Relaxed structures: BaPbZr2O6

In BaPbZr2O6, every Pb atom was replaced by Ca, Sr or Sn. Each began in the structure of BaPbZr2O6, and the atoms and the lattice relaxed within its symmetry.

BaPbZr2O6 (Amm2), relaxed in SCAN (VASP):
{"group": "Amm2", "cell": {"a": 8.349, "b": 5.902, "c": 5.977}, "sites": [["Ba", "2a", 0, 0, 0.0035], ["O", "2a", 0, 0, 0.4905], ["O", "2b", 0.5, 0, 0.4624], ["O", "8f", 0.2488, 0.2401, 0.2311], ["Pb", "2b", 0.5, 0, 0.0697], ["Zr", "4c", 0.2505, 0, 0.5047]]}

BaPbZr2O6 (Amm2), relaxed in WC (SIESTA):
{"group": "Amm2", "cell": {"a": 8.334, "b": 5.891, "c": 5.949}, "sites": [["Ba", "2a", 0, 0, 0.0036], ["O", "2a", 0, 0, 0.491], ["O", "2b", 0.5, 0, 0.4673], ["O", "8f", 0.2486, 0.2412, 0.2338], ["Pb", "2b", 0.5, 0, 0.0553], ["Zr", "4c", 0.2508, 0, 0.5037]]}

BaCaZr2O6 (Amm2), unstable to distortion according to a learned potential, relaxed in SCAN (VASP):
{"group": "Amm2", "cell": {"a": 8.288, "b": 5.854, "c": 5.955}, "sites": [["Ba", "2a", 0, 0, 0.0054], ["Ca", "2b", 0.5, 0, 0.0753], ["O", "2a", 0, 0, 0.4895], ["O", "2b", 0.5, 0, 0.4666], ["O", "8f", 0.2586, 0.238, 0.2288], ["Zr", "4c", 0.2542, 0, 0.5038]]}

BaCaZr2O6 (Amm2), unstable to distortion according to a learned potential, relaxed in WC (SIESTA):
{"group": "Amm2", "cell": {"a": 8.272, "b": 5.842, "c": 5.944}, "sites": [["Ba", "2a", 0, 0, 0.0062], ["Ca", "2b", 0.5, 0, 0.0755], ["O", "2a", 0, 0, 0.4888], ["O", "2b", 0.5, 0, 0.4659], ["O", "8f", 0.2579, 0.2375, 0.229], ["Zr", "4c", 0.2538, 0, 0.5037]]}

BaSrZr2O6 (Amm2), unstable to distortion according to a learned potential, relaxed in SCAN (VASP):
{"group": "Amm2", "cell": {"a": 8.342, "b": 5.9, "c": 5.903}, "sites": [["Ba", "2a", 0, 0, 0.9979], ["O", "2a", 0, 0, 0.4937], ["O", "2b", 0.5, 0, 0.4889], ["O", "8f", 0.2563, 0.2484, 0.244], ["Sr", "2b", 0.5, 0, 0.0067], ["Zr", "4c", 0.2531, 0, 0.4982]]}

BaSnZr2O6 (Amm2), unstable to distortion according to a learned potential, relaxed in PBEsol (VASP):
{"group": "Amm2", "cell": {"a": 8.282, "b": 5.879, "c": 5.974}, "sites": [["Ba", "2a", 0, 0, 0.0094], ["O", "2a", 0, 0, 0.4882], ["O", "2b", 0.5, 0, 0.4505], ["O", "8f", 0.2491, 0.2359, 0.2264], ["Sn", "2b", 0.5, 0, 0.0906], ["Zr", "4c", 0.2504, 0, 0.5078]]}

BaSnZr2O6 (Amm2), unstable to distortion according to a learned potential, relaxed in SCAN (VASP):
{"group": "Amm2", "cell": {"a": 8.31, "b": 5.902, "c": 6.0}, "sites": [["Ba", "2a", 0, 0, 0.0065], ["O", "2a", 0, 0, 0.4899], ["O", "2b", 0.5, 0, 0.4476], ["O", "8f", 0.2496, 0.2368, 0.2266], ["Sn", "2b", 0.5, 0, 0.0931], ["Zr", "4c", 0.2505, 0, 0.5082]]}

BaSnZr2O6 (Amm2), unstable to distortion according to a learned potential, relaxed in WC (SIESTA):
{"group": "Amm2", "cell": {"a": 8.307, "b": 5.885, "c": 5.973}, "sites": [["Ba", "2a", 0, 0, 0.0059], ["O", "2a", 0, 0, 0.4901], ["O", "2b", 0.5, 0, 0.4543], ["O", "8f", 0.249, 0.2369, 0.2283], ["Sn", "2b", 0.5, 0, 0.0823], ["Zr", "4c", 0.2506, 0, 0.507]]}
